Relaxed structures: Ni

In pure Ni, a fraction x of the Ni atoms was replaced by Pt. Every composition used one cell of 4 atoms, and the atoms and the lattice relaxed.

NiPt3 (Pm-3m), spin-polarized, relaxed in PBEsol (VASP):
{"group": "Pm-3m", "cell": {"a": 3.823}, "sites": [["Ni", "1b", 0.5, 0.5, 0.5], ["Pt", "3d", 0, 0, 0.5]]}
